Relaxed structures: SrPt4Sb6

In SrPt4Sb6, a fraction x of the Sb atoms was replaced by P. Every composition used one cell of 22 atoms with 12 of these sites, and the atoms and the lattice relaxed.

SrPt4Sb4P2 (Cc), relaxed in PBEsol (VASP):
{"group": "Cc", "cell": {"a": 9.04, "b": 8.445, "c": 12.452, "beta": 91.67}, "sites": [["P", "4a", 0.3718, 0.2518, 0.0562], ["P", "4a", 0.3833, 0.0149, 0.309], ["Pt", "4a", 0.2284, 0.2001, 0.7585], ["Pt", "4a", 0.2964, 0.2692, 0.2367], ["Pt", "4a", 0.4865, 0.4871, 0.0075], ["Pt", "4a", 0.4896, 0.0134, 0.9909], ["Sb", "4a", 0.1159, 0.4784, 0.6891], ["Sb", "4a", 0.1274, 0.2427, 0.9507], ["Sb", "4a", 0.246, 0.3752, 0.4299], ["Sb", "4a", 0.2506, 0.1147, 0.5625], ["Sr", "4a", 0.0041, 0.0903, 0.2591]]}

Sr2Pt8Sb5P7 (P1), relaxed in PBEsol (VASP):
22
Lattice="4.3647 -4.1646 -0.0407 4.3548 4.1545 -0.045 -0.3168 -0.006 12.0463" pbc="T T T"
Sb 3.16 2.04 0.575
P 2.152 -1.095 0.736
P 5.263 0.105 2.181
Sr 4.216 -3.363 2.831
Pt 6.632 -1.646 2.911
Pt 6.021 2.318 2.903
Sb 3.223 0.188 3.717
P 5.376 2.151 5.217
Sb 6.461 -0.971 5.385
Pt 0.156 0.038 5.987
Pt 4.248 0.211 6.17
Sb 3.112 -2.08 6.643
P 2.123 1.106 6.821
P 5.078 -0.149 8.418
Sr 4.098 3.395 8.877
Pt 1.65 1.727 9.046
Pt 6.517 1.752 8.98
P 3.105 -0.232 9.689
P 5.132 -2.202 11.207
Sb 6.198 0.972 11.371
Pt 3.96 -0.234 11.996
Pt -0.134 -0.048 11.992

Sr2Pt8SbP11 (P1), relaxed in r2SCAN (VASP):
22
Lattice="4.189 -4.0634 -0.036 4.1806 4.0548 -0.0208 -0.2684 0.0223 11.6426" pbc="T T T"
P 2.121 -1.116 0.582
Sb 3.046 2.053 0.672
P 5.021 0.142 2.284
Sr 4.093 -3.316 2.845
Pt 1.741 -1.69 2.893
Pt 6.413 -1.681 3.052
P 3.161 0.173 3.565
P 5.202 2.084 5.191
P 6.126 -1.071 5.26
Pt 4.048 -4.038 5.791
Pt 4.04 0.016 5.815
P 2.88 -2.051 6.396
P 1.951 1.108 6.419
P 4.917 -0.155 8.051
Pt 1.628 1.703 8.664
Pt 6.36 1.7 8.682
Sr 3.994 3.296 8.68
P 3.075 -0.159 9.324
P 5.031 -2.033 10.816
P 6.031 1.112 10.968
Pt 4.002 -3.952 11.54
Pt 3.973 -0.069 11.58

Sr2Pt8SbP11 (P1), relaxed in PBEsol (VASP):
22
Lattice="4.1638 -4.0436 -0.0483 4.1525 4.032 -0.0283 -0.2949 0.0293 11.5694" pbc="T T T"
P 2.104 -1.098 0.572
Sb 3.032 2.042 0.675
P 4.988 0.151 2.255
Sr 4.058 -3.264 2.811
Pt 1.699 -1.666 2.866
Pt 6.378 -1.654 3.027
P 3.117 0.181 3.539
P 5.142 2.073 5.137
P 6.073 -1.05 5.222
Pt 4.009 -4.016 5.741
Pt 3.998 0.018 5.769
P 2.857 -2.038 6.353
P 1.921 1.088 6.37
P 4.881 -0.16 7.985
Pt 1.582 1.682 8.602
Pt 6.32 1.679 8.613
Sr 3.951 3.246 8.618
P 3.026 -0.164 9.261
P 4.966 -2.012 10.719
P 5.968 1.098 10.886
Pt 3.956 -3.922 11.452
Pt 3.924 -0.066 11.499

SrPt4P6 (C2/c), relaxed in r2SCAN (VASP):
{"group": "C2/c", "cell": {"a": 8.306, "b": 8.01, "c": 11.491, "beta": 90.69}, "sites": [["P", "8f", 0.1091, 0.4791, 0.6949], ["P", "8f", 0.1381, 0.246, 0.9491], ["P", "8f", 0.2494, 0.3647, 0.4471], ["Pt", "4a", 0, 0, 0], ["Pt", "4b", 0, 0.5, 0], ["Pt", "8f", 0.2147, 0.2076, 0.7501], ["Sr", "4e", 0, 0.0993, 0.25]]}

SrPt4P6 (C2/c), relaxed in PBEsol (VASP):
{"group": "C2/c", "cell": {"a": 8.258, "b": 7.969, "c": 11.415, "beta": 90.75}, "sites": [["P", "8f", 0.1105, 0.4778, 0.6945], ["P", "8f", 0.1368, 0.2461, 0.9488], ["P", "8f", 0.2498, 0.3665, 0.4472], ["Pt", "4a", 0, 0, 0], ["Pt", "4b", 0, 0.5, 0], ["Pt", "8f", 0.2116, 0.2053, 0.7502], ["Sr", "4e", 0, 0.1053, 0.25]]}
